Relaxed structures: W2S3Se

In W2S3Se, one Se atom in 6 (site 1 of 2) was replaced by Br, Sb or I. All runs used one cell of 36 atoms, in which the atoms and the lattice relaxed.

W2S3Se (P3m1), relaxed in r2SCAN+D3(BJ) (VASP):
{"group": "P3m1", "cell": {"a": 3.2, "c": 25.125}, "sites": [["S", "1b", "1/3", "2/3", 0.064], ["S", "1b", "1/3", "2/3", 0.1875], ["S", "1b", "1/3", "2/3", 0.6878], ["S", "1c", "2/3", "1/3", 0.3098], ["S", "1c", "2/3", "1/3", 0.4332], ["S", "1c", "2/3", "1/3", 0.942], ["Se", "1b", "1/3", "2/3", 0.5584], ["Se", "1c", "2/3", "1/3", 0.8126], ["W", "1b", "1/3", "2/3", 0.3715], ["W", "1b", "1/3", "2/3", 0.8807], ["W", "1c", "2/3", "1/3", 0.1258], ["W", "1c", "2/3", "1/3", 0.6266]]}

Br substituting for Se (site 1 of 2) in W2S3Se (P3m1), 1 in 6, relaxed in r2SCAN+D3(BJ) (VASP):
{"group": "P31m", "cell": {"a": 5.536, "c": 25.191}, "sites": [["Br", "1a", 0, 0, 0.5551], ["S", "1a", 0, 0, 0.0643], ["S", "1a", 0, 0, 0.1875], ["S", "1a", 0, 0, 0.6851], ["S", "2b", "1/3", "2/3", 0.0643], ["S", "2b", "1/3", "2/3", 0.1875], ["S", "2b", "1/3", "2/3", 0.6899], ["S", "3c", 0, 0.6663, 0.3094], ["S", "3c", 0, 0.6665, 0.9426], ["S", "3c", 0, 0.6667, 0.4327], ["Se", "2b", "1/3", "2/3", 0.557], ["Se", "3c", 0, 0.667, 0.8134], ["W", "1a", 0, 0, 0.371], ["W", "1a", 0, 0, 0.8815], ["W", "2b", "1/3", "2/3", 0.3711], ["W", "2b", "1/3", "2/3", 0.8814], ["W", "3c", 0, 0.65, 0.6272], ["W", "3c", 0, 0.6666, 0.1259]]}

Br substituting for Se (site 1 of 2) in W2S3Se (P3m1), 1 in 6, relaxed in PBE+D3(BJ) (GPAW):
{"group": "P31m", "cell": {"a": 5.506, "c": 24.647}, "sites": [["Br", "1a", 0, 0, 0.5537], ["S", "1a", 0, 0, 0.0622], ["S", "1a", 0, 0, 0.1894], ["S", "1a", 0, 0, 0.6877], ["S", "2b", "1/3", "2/3", 0.0622], ["S", "2b", "1/3", "2/3", 0.1894], ["S", "2b", "1/3", "2/3", 0.692], ["S", "3c", 0, 0.6663, 0.3075], ["S", "3c", 0, 0.6664, 0.9444], ["S", "3c", 0, 0.6667, 0.4347], ["Se", "2b", "1/3", "2/3", 0.5549], ["Se", "3c", 0, 0.6671, 0.811], ["W", "1a", 0, 0, 0.371], ["W", "1a", 0, 0, 0.8814], ["W", "2b", "1/3", "2/3", 0.3711], ["W", "2b", "1/3", "2/3", 0.8813], ["W", "3c", 0, 0.6519, 0.6275], ["W", "3c", 0, 0.6666, 0.1258]]}

Sb substituting for Se (site 1 of 2) in W2S3Se (P3m1), 1 in 6, spin-polarized, relaxed in r2SCAN+D3(BJ) (VASP):
{"group": "P31m", "cell": {"a": 5.54, "c": 25.343}, "sites": [["S", "1a", 0, 0, 0.0632], ["S", "1a", 0, 0, 0.1856], ["S", "1a", 0, 0, 0.6918], ["S", "2b", "1/3", "2/3", 0.0632], ["S", "2b", "1/3", "2/3", 0.1856], ["S", "2b", "1/3", "2/3", 0.6924], ["S", "3c", 0, 0.6656, 0.4291], ["S", "3c", 0, 0.6666, 0.9431], ["S", "3c", 0, 0.6671, 0.3067], ["Sb", "1a", 0, 0, 0.5495], ["Se", "2b", "1/3", "2/3", 0.5634], ["Se", "3c", 0, 0.6667, 0.8148], ["W", "1a", 0, 0, 0.3681], ["W", "1a", 0, 0, 0.8824], ["W", "2b", "1/3", "2/3", 0.3678], ["W", "2b", "1/3", "2/3", 0.8824], ["W", "3c", 0, 0.6667, 0.1244], ["W", "3c", 0, 0.6671, 0.6319]]}

Sb substituting for Se (site 1 of 2) in W2S3Se (P3m1), 1 in 6, spin-polarized, relaxed in PBE+D3(BJ) (GPAW):
{"group": "P31m", "cell": {"a": 5.51, "c": 24.746}, "sites": [["S", "1a", 0, 0, 0.0612], ["S", "1a", 0, 0, 0.1877], ["S", "1a", 0, 0, 0.6936], ["S", "2b", "1/3", "2/3", 0.0612], ["S", "2b", "1/3", "2/3", 0.1877], ["S", "2b", "1/3", "2/3", 0.6941], ["S", "3c", 0, 0.6655, 0.432], ["S", "3c", 0, 0.6666, 0.9448], ["S", "3c", 0, 0.6671, 0.3054], ["Sb", "1a", 0, 0, 0.5467], ["Se", "2b", "1/3", "2/3", 0.5605], ["Se", "3c", 0, 0.6668, 0.8121], ["W", "1a", 0, 0, 0.3689], ["W", "1a", 0, 0, 0.8822], ["W", "2b", "1/3", "2/3", 0.3685], ["W", "2b", "1/3", "2/3", 0.8821], ["W", "3c", 0, 0.6667, 0.1245], ["W", "3c", 0, 0.6669, 0.6316]]}

I substituting for Se (site 1 of 2) in W2S3Se (P3m1), 1 in 6, relaxed in r2SCAN+D3(BJ) (VASP):
{"group": "P31m", "cell": {"a": 5.549, "c": 25.35}, "sites": [["I", "1a", 0, 0, 0.55], ["S", "1a", 0, 0, 0.064], ["S", "1a", 0, 0, 0.1863], ["S", "1a", 0, 0, 0.6878], ["S", "2b", "1/3", "2/3", 0.064], ["S", "2b", "1/3", "2/3", 0.1862], ["S", "2b", "1/3", "2/3", 0.6923], ["S", "3c", 0, 0.6658, 0.4297], ["S", "3c", 0, 0.6665, 0.9431], ["S", "3c", 0, 0.6666, 0.3073], ["Se", "2b", "1/3", "2/3", 0.561], ["Se", "3c", 0, 0.667, 0.815], ["W", "1a", 0, 0, 0.3686], ["W", "1a", 0, 0, 0.8825], ["W", "2b", "1/3", "2/3", 0.3685], ["W", "2b", "1/3", "2/3", 0.8824], ["W", "3c", 0, 0.6522, 0.6304], ["W", "3c", 0, 0.6666, 0.1251]]}

I substituting for Se (site 1 of 2) in W2S3Se (P3m1), 1 in 6, relaxed in PBE+D3(BJ) (GPAW):
{"group": "P31m", "cell": {"a": 5.519, "c": 24.803}, "sites": [["I", "1a", 0, 0, 0.5481], ["S", "1a", 0, 0, 0.0621], ["S", "1a", 0, 0, 0.1882], ["S", "1a", 0, 0, 0.69], ["S", "2b", "1/3", "2/3", 0.0621], ["S", "2b", "1/3", "2/3", 0.1882], ["S", "2b", "1/3", "2/3", 0.6943], ["S", "3c", 0, 0.6654, 0.4318], ["S", "3c", 0, 0.6664, 0.9449], ["S", "3c", 0, 0.6666, 0.3055], ["Se", "2b", "1/3", "2/3", 0.5588], ["Se", "3c", 0, 0.6671, 0.8126], ["W", "1a", 0, 0, 0.3688], ["W", "1a", 0, 0, 0.8825], ["W", "2b", "1/3", "2/3", 0.3686], ["W", "2b", "1/3", "2/3", 0.8823], ["W", "3c", 0, 0.653, 0.6305], ["W", "3c", 0, 0.6666, 0.1252]]}
